Crystal record: HgGa2PbCl4 (C2/m)

HgGa2PbCl4 was modelled from HgIn2PbCl4 (C2/m) by replacing In by Ga.

Method
The geometry is from r2SCAN (our DFT code, 500 eV cutoff) under symmetry constraints. Values from the hybrid HSE06 (our DFT code), PBEsol (our DFT code) and the machine-learned potential PET-OMAD-S follow a separate relaxation.

Computing times, on virtual CPUs of a shared AMD EPYC server
Method | k-points | One run
r2SCAN (our DFT code) | 10×10×5 | 2.9 min on 1 CPU
PBEsol (our DFT code) | 10×10×5 | 1.9 min on 1 CPU
r2SCAN+SOC (our DFT code) | 10×10×5 | 2.5 min on 4 CPUs
HSE06 (our DFT code) | 10×10×5 | 54 s on 16 CPUs
HSE06 (VASP) | 6×6×3 | not given
PET-OMAD-S | n/a | under 1 s on 1 CPU
One run is the wall time to compute the 8-atom cell from scratch, at fixed geometry with those k-points, plus any analysis of its bands, orbitals and charges, which differs between methods.

Spin-orbit coupling is left out of the properties listed below, though the crystal holds Hg and Pb.

Properties
Property | r2SCAN | HSE06 | PBEsol | PET-OMAD-S
Band gap (eV) | 1.82 | 2.51 | 1.17 | n/a
Formation energy (eV/atom) | −0.860 | −0.796 | −0.752 | −0.734
Volume per atom (Å³) | 28.12 | 30.29 | 26.19 | 26.29
Bulk modulus (GPa) | n/a | n/a | 22 | 21
Harmonic-mean electron mass (m_e) | 0.410 | 0.424 | 0.351 | n/a
Harmonic-mean hole mass (m_e) | 0.64 | 0.70 | 0.51 | n/a
Shear modulus (GPa) | n/a | n/a | 9 | 8

In r2SCAN the gap is indirect; the valence edge is mainly Ga s, Hg s and Cl p; the conduction edge is mainly Ga p.

Stability
At 0 K, PBEsol finds it unstable, with imaginary vibration at the zone centre (down to 26i cm⁻¹).

Structure
The crystal is monoclinic (C2/m). Its primitive cell in fractional coordinates:
a, b, c = 6.862, 6.862, 8.794 Å; α, β, γ = 111.59°, 111.59°, 36.09°
Cl 0.1715 0.1715 0.3299
Cl 0.8285 0.8285 0.6701
Cl 0.3701 0.3701 0.0585
Cl 0.6299 0.6299 0.9415
Ga 0.1948 0.1948 0.691
Ga 0.8052 0.8052 0.309
Hg 0.5 0.5 0.5
Pb 0 0 0

Pb has 6 Cl at 2.89 to 2.90 Å.